Relaxed structures: Ta2NbWSi8

One point defect at a time was put into Ta2NbWSi8: Ta vacancy (site 1 of 2); Nb-on-Ta antisite (site 1 of 2); Nb-on-Ta antisite (site 2 of 2). The perfect cell has 24 atoms. Its lattice was held, and the atoms relaxed.

A neutral Ta vacancy (site 1 of 2) in Ta2NbWSi8 (P2/m), 24-atom cell, relaxed in r2SCAN:
{"group": "C2/m", "cell": {"a": 17.41, "b": 6.5, "c": 6.511, "beta": 111.95}, "sites": [["Nb", "4e", 0.25, 0.25, 0], ["Si", "4i", 0.1627, 0, 0.6633], ["Si", "4i", 0.1638, 0.5, 0.664], ["Si", "4i", 0.1648, 0, 0.1643], ["Si", "4i", 0.1699, 0.5, 0.1694], ["Si", "8j", 0.0801, 0.2542, 0.8295], ["Si", "8j", 0.0802, 0.2539, 0.3309], ["Ta", "2a", 0, 0, 0], ["Ta", "4f", 0.25, 0.25, 0.5], ["W", "2c", 0, 0, 0.5], ["W", "2d", 0, 0.5, 0.5]]}

A neutral Ta vacancy (site 1 of 2) in Ta2NbWSi8 (P2/m), 24-atom cell, relaxed in PBEsol:
{"group": "C2/m", "cell": {"a": 17.406, "b": 6.473, "c": 6.489, "beta": 111.87}, "sites": [["Nb", "4e", 0.25, 0.25, 0], ["Si", "4i", 0.1627, 0.5, 0.1619], ["Si", "4i", 0.164, 0, 0.1635], ["Si", "4i", 0.1648, 0.5, 0.6657], ["Si", "4i", 0.1696, 0, 0.6705], ["Si", "8j", 0.0802, 0.2447, 0.8293], ["Si", "8j", 0.0803, 0.2449, 0.3309], ["Ta", "2d", 0, 0.5, 0.5], ["Ta", "4f", 0.25, 0.25, 0.5], ["W", "2a", 0, 0, 0], ["W", "2b", 0, 0.5, 0]]}

A neutral Nb-on-Ta antisite (site 1 of 2) in Ta2NbWSi8 (P2/m), 24-atom cell, relaxed in r2SCAN:
{"group": "C2/m", "cell": {"a": 17.41, "b": 6.5, "c": 6.511, "beta": 111.95}, "sites": [["Nb", "2b", 0, 0.5, 0], ["Nb", "4e", 0.25, 0.25, 0], ["Si", "4i", 0.1648, 0.5, 0.6653], ["Si", "4i", 0.1648, 0, 0.6653], ["Si", "4i", 0.1651, 0, 0.1651], ["Si", "4i", 0.1653, 0.5, 0.1652], ["Si", "8j", 0.0823, 0.2501, 0.8282], ["Si", "8j", 0.0824, 0.2501, 0.3363], ["Ta", "2a", 0, 0, 0], ["Ta", "4f", 0.25, 0.25, 0.5], ["W", "2c", 0, 0, 0.5], ["W", "2d", 0, 0.5, 0.5]]}

A neutral Nb-on-Ta antisite (site 1 of 2) in Ta2NbWSi8 (P2/m), 24-atom cell, relaxed in PBEsol:
{"group": "C2/m", "cell": {"a": 17.406, "b": 6.473, "c": 6.489, "beta": 111.87}, "sites": [["Nb", "2c", 0, 0, 0.5], ["Nb", "4e", 0.25, 0.25, 0], ["Si", "4i", 0.165, 0.5, 0.1642], ["Si", "4i", 0.165, 0, 0.1642], ["Si", "4i", 0.1652, 0.5, 0.6657], ["Si", "4i", 0.1653, 0, 0.6657], ["Si", "8j", 0.0825, 0.2498, 0.8362], ["Si", "8j", 0.0825, 0.2498, 0.3289], ["Ta", "2d", 0, 0.5, 0.5], ["Ta", "4f", 0.25, 0.25, 0.5], ["W", "2a", 0, 0, 0], ["W", "2b", 0, 0.5, 0]]}

A neutral Nb-on-Ta antisite (site 2 of 2) in Ta2NbWSi8 (P2/m), 24-atom cell, relaxed in r2SCAN:
{"group": "C2/m", "cell": {"a": 17.41, "b": 6.5, "c": 6.511, "beta": 111.95}, "sites": [["Nb", "2a", 0, 0, 0], ["Nb", "2b", 0, 0.5, 0], ["Nb", "2c", 0, 0, 0.5], ["Si", "4i", 0.1675, 0.5, 0.6635], ["Si", "4i", 0.1676, 0, 0.1719], ["Si", "4i", 0.1676, 0.5, 0.1718], ["Si", "4i", 0.1677, 0, 0.6635], ["Si", "8j", 0.0849, 0.2499, 0.8349], ["Si", "8j", 0.0852, 0.2499, 0.335], ["Ta", "2d", 0, 0.5, 0.5], ["Ta", "4e", 0.25, 0.25, 0], ["W", "4f", 0.25, 0.25, 0.5]]}

A neutral Nb-on-Ta antisite (site 2 of 2) in Ta2NbWSi8 (P2/m), 24-atom cell, relaxed in PBEsol:
{"group": "C2/m", "cell": {"a": 17.406, "b": 6.473, "c": 6.489, "beta": 111.87}, "sites": [["Nb", "2a", 0, 0, 0], ["Nb", "2b", 0, 0.5, 0], ["Nb", "2c", 0, 0, 0.5], ["Si", "4i", 0.1674, 0.5, 0.6713], ["Si", "4i", 0.1674, 0, 0.1635], ["Si", "4i", 0.1674, 0.5, 0.1635], ["Si", "4i", 0.1674, 0, 0.6714], ["Si", "8j", 0.0847, 0.2497, 0.3345], ["Si", "8j", 0.085, 0.2497, 0.8353], ["Ta", "2d", 0, 0.5, 0.5], ["Ta", "4f", 0.25, 0.25, 0.5], ["W", "4e", 0.25, 0.25, 0]]}
